Relaxed structures: Pd2AgGa

The outermost plane of Ag on both faces of a (110) film of Pd2AgGa was replaced by Li, Cu or Cd. The film has 16 atoms in its cell. They relaxed, at the in-plane lattice that an earlier step gave it.

A (110) film of Pd2AgGa, about 8 Å thick, relaxed in PBEsol:
16
Lattice="7.0055 0 0 0 4.118 0 0 0 19.1769" pbc="T T F"
Ga 3.503 0 6.296
Ag 0 0 6.524
Pd 2.04 2.059 6.579
Pd 4.966 2.059 6.579
Ag 0 2.059 8.518
Pd 1.943 0 8.564
Pd 5.062 0 8.564
Ga 3.503 2.059 8.588
Ga 3.503 0 10.589
Pd 1.943 2.059 10.613
Pd 5.062 2.059 10.613
Ag 0 0 10.659
Pd 2.04 0 12.598
Pd 4.966 0 12.598
Ag 0 2.059 12.653
Ga 3.503 2.059 12.881

A (110) film of Pd2AgGa, about 8 Å thick, relaxed in r2SCAN:
16
Lattice="7.0055 0 0 0 4.118 0 0 0 19.1769" pbc="T T F"
Ga 3.503 0 6.24
Ag 0 0 6.458
Pd 2.048 2.059 6.531
Pd 4.958 2.059 6.531
Pd 1.953 0 8.55
Pd 5.053 0 8.55
Ag 0 2.059 8.496
Ga 3.503 2.059 8.57
Ga 3.503 0 10.607
Pd 1.953 2.059 10.627
Pd 5.053 2.059 10.627
Ag 0 0 10.681
Pd 2.048 0 12.646
Pd 4.958 0 12.646
Ag 0 2.059 12.719
Ga 3.503 2.059 12.936

A (110) film of Pd2AgGa, about 8 Å thick, with Li for the outermost Ag, relaxed in PBEsol:
16
Lattice="7.0055 0 0 0 4.118 0 0 0 19.5812" pbc="T T F"
Ga 3.503 0 6.513
Li 0 0 6.71
Pd 2.072 2.059 6.821
Pd 4.933 2.059 6.821
Ag 0 2.059 8.675
Pd 1.903 0 8.761
Pd 5.103 0 8.761
Ga 3.503 2.059 8.829
Ga 3.503 0 10.753
Pd 1.903 2.059 10.82
Pd 5.103 2.059 10.82
Ag 0 0 10.906
Pd 2.072 0 12.76
Pd 4.933 0 12.76
Li 0 2.059 12.871
Ga 3.503 2.059 13.068

A (110) film of Pd2AgGa, about 8 Å thick, with Li for the outermost Ag, relaxed in r2SCAN:
16
Lattice="7.0055 0 0 0 4.118 0 0 0 19.5812" pbc="T T F"
Ga 3.503 0 6.458
Li 0 0 6.649
Pd 2.072 2.059 6.777
Pd 4.934 2.059 6.777
Pd 1.917 0 8.746
Pd 5.089 0 8.746
Ag 0 2.059 8.651
Ga 3.503 2.059 8.807
Ga 3.503 0 10.774
Pd 1.917 2.059 10.835
Pd 5.089 2.059 10.835
Ag 0 0 10.93
Pd 2.072 0 12.804
Pd 4.934 0 12.804
Li 0 2.059 12.932
Ga 3.503 2.059 13.123

A (110) film of Pd2AgGa, about 8 Å thick, with Cu for the outermost Ag, relaxed in PBEsol:
16
Lattice="7.0055 0 0 0 4.118 0 0 0 19.5812" pbc="T T F"
Ga 3.503 0 6.523
Pd 1.999 2.059 6.795
Pd 5.006 2.059 6.795
Cu 0 0 7.015
Ag 0 2.059 8.73
Pd 1.944 0 8.762
Pd 5.062 0 8.762
Ga 3.503 2.059 8.774
Ga 3.503 0 10.807
Pd 1.944 2.059 10.819
Pd 5.062 2.059 10.819
Ag 0 0 10.852
Cu 0 2.059 12.566
Pd 1.999 0 12.786
Pd 5.006 0 12.786
Ga 3.503 2.059 13.058

A (110) film of Pd2AgGa, about 8 Å thick, with Cu for the outermost Ag, relaxed in r2SCAN:
16
Lattice="7.0055 0 0 0 4.118 0 0 0 19.5812" pbc="T T F"
Ga 3.503 0 6.475
Pd 2.004 2.059 6.749
Pd 5.001 2.059 6.749
Cu 0 0 6.973
Pd 1.953 0 8.747
Pd 5.053 0 8.747
Ag 0 2.059 8.709
Ga 3.503 2.059 8.756
Ga 3.503 0 10.825
Pd 1.953 2.059 10.834
Pd 5.053 2.059 10.834
Ag 0 0 10.873
Cu 0 2.059 12.608
Pd 2.004 0 12.832
Pd 5.001 0 12.832
Ga 3.503 2.059 13.106

A (110) film of Pd2AgGa, about 8 Å thick, with Cd for the outermost Ag, relaxed in PBEsol:
16
Lattice="7.0055 0 0 0 4.118 0 0 0 19.5812" pbc="T T F"
Ga 3.503 0 6.451
Cd 0 0 6.72
Pd 2.041 2.059 6.741
Pd 4.965 2.059 6.741
Ag 0 2.059 8.746
Pd 1.967 0 8.774
Pd 5.039 0 8.774
Ga 3.503 2.059 8.756
Ag 0 0 10.835
Ga 3.503 0 10.826
Pd 1.967 2.059 10.807
Pd 5.039 2.059 10.807
Pd 2.041 0 12.84
Pd 4.965 0 12.84
Cd 0 2.059 12.862
Ga 3.503 2.059 13.13

A (110) film of Pd2AgGa, about 8 Å thick, with Cd for the outermost Ag, relaxed in r2SCAN:
16
Lattice="7.0055 0 0 0 4.118 0 0 0 19.5812" pbc="T T F"
Ga 3.503 0 6.392
Cd 0 0 6.661
Pd 2.046 2.059 6.689
Pd 4.96 2.059 6.689
Ag 0 2.059 8.73
Ga 3.503 2.059 8.733
Pd 1.974 0 8.76
Pd 5.031 0 8.76
Ga 3.503 0 10.849
Pd 1.974 2.059 10.822
Pd 5.031 2.059 10.822
Ag 0 0 10.851
Pd 2.046 0 12.893
Pd 4.96 0 12.893
Cd 0 2.059 12.921
Ga 3.503 2.059 13.189
